ScIn7Se12 (P3)

ScIn7Se12 was modelled from Sc2Se3 (P-31c) by replacing 87.5% of the Sc by In in an ordered pattern.

VASP relaxed the cell in r2SCAN, with PBE PAW potentials (Sc_sv, Se, In_d), a 450 eV cutoff, Gaussian smearing of 0.1 eV. That geometry also served for the hybrid HSE06 (VASP). A copy was also relaxed with PBEsol (VASP).

Computing times, on virtual CPUs of a shared Intel Xeon server
Method | k-points | One run
r2SCAN (VASP) | 6×6×3 | not given
r2SCAN (GPAW) | 6×6×3 | 18 min on 8 CPUs
PBEsol (VASP) | 6×6×3 | not given
HSE06 (VASP) | 3×3×2 | not given
One run is the wall time to compute the 20-atom cell from scratch, at fixed geometry with those k-points, plus any analysis of its bands, orbitals and charges, which differs between methods.

The density of states is a broadened average over interpolated bands, and can be 20% or more from the value at the Fermi level itself.

The crystal is trigonal (P3). Its primitive cell in fractional coordinates:
a, b, c = 6.847, 6.847, 13.029 Å; α, β, γ = 90°, 90°, 120°
In 0 0 0.008
In 0 0 0.5
In 0.3333 0.6667 0.2485
In 0.6667 0.3333 0.7504
In 0.3333 0.6667 0.5189
In 0.6667 0.3333 0.4804
In 0.3333 0.6667 0.9775
Sc 0.6667 0.3333 0.0155
Se 0.016 0.347 0.1182
Se 0.9768 0.6587 0.8825
Se 0.653 0.669 0.1182
Se 0.3413 0.3181 0.8825
Se 0.331 0.984 0.1182
Se 0.6819 0.0232 0.8825
Se 0.6565 0.9778 0.3812
Se 0.344 0.022 0.6184
Se 0.3213 0.3435 0.3812
Se 0.678 0.656 0.6184
Se 0.0222 0.6787 0.3812
Se 0.978 0.322 0.6184

At 0 K, the machine-learned potential PET-OMat-S finds no imaginary vibration in a supercell of 80 atoms. Its r2SCAN energy of mixing from Sc2Se3 and In2Se3 in the P-31c structure is +14 meV/atom.

Band gap (eV): r2SCAN gives 0.18, HSE06 gives 0.46, PBEsol gives 0.00
Formation energy (eV/atom): r2SCAN gives −0.779, PBEsol gives −0.591
Volume per atom (Å³): r2SCAN gives 26.45, PBEsol gives 26.00
Density of states within 0.4 eV of E_F (states/eV per atom): PBEsol gives 0.35